Crystal record: Ru3Cu4Al3 (Pm)

The starting structure is that of Cu2Al3 (P-3m1), with half of the Al replaced by Ru in one ordered arrangement.

Method
r2SCAN: meta-GGA DFT (VASP), gave the structure
PET-MAD-S 1.6: machine-learned potential, relaxed for itself
LDA: plane-wave DFT (GPAW), at the r2SCAN geometry
PBEsol: all-electron DFT (FLEUR), at the r2SCAN geometry

Computing times, on virtual CPUs of a shared Intel Xeon server
Method | k-points | One run
r2SCAN (VASP) | 8×8×5 | not given
r2SCAN (GPAW) | 8×8×5 | 6.2 min on 8 CPUs
LDA (GPAW) | 8×8×5 | 2.8 min on 8 CPUs
PBEsol (FLEUR) | 8×8×5 | not given
MS2 (GPAW) | 8×8×5 | 7.7 min on 8 CPUs
PET-MAD-S 1.6 | n/a | under 1 s on 1 CPU
One run is the wall time to compute the 10-atom cell from scratch, at fixed geometry with those k-points, plus any analysis of its bands, orbitals and charges, which differs between methods.

The density of states is a broadened average over interpolated bands, and can be 20% or more from the value at the Fermi level itself.

Structure
The crystal is monoclinic, Pm (No. 6), with a = 4.898 Å, b = 4.152 Å, c = 6.517 Å, β = 104.2°. Its sites are Al 1a (0.107, 0, 0.409), 1b (0.597, 1/2, 0.887), 1a (0.696, 0, 0.620); Cu 1a (0.478, 0, 0.211), 1b (0.219, 1/2, 0.079), 1b (0.998, 1/2, 0.698), 1a (0.288, 0, 0.811); Ru 1a (0.886, 0, 0.014), 1b (0.812, 1/2, 0.286), 1b (0.418, 1/2, 0.484).

Properties
Property | Method and value
Formation energy (eV/atom) | r2SCAN gives −0.199, PET-MAD-S 1.6 gives −0.195
Bulk modulus (GPa) | PET-MAD-S 1.6 gives 173
Density of states within 0.4 eV of E_F (states/eV per atom) | r2SCAN gives 0.54, LDA gives 0.59, PBEsol gives 0.59

Stability
At 0 K, PET-MAD-S 1.6 finds no imaginary vibration in a supercell of 80 atoms.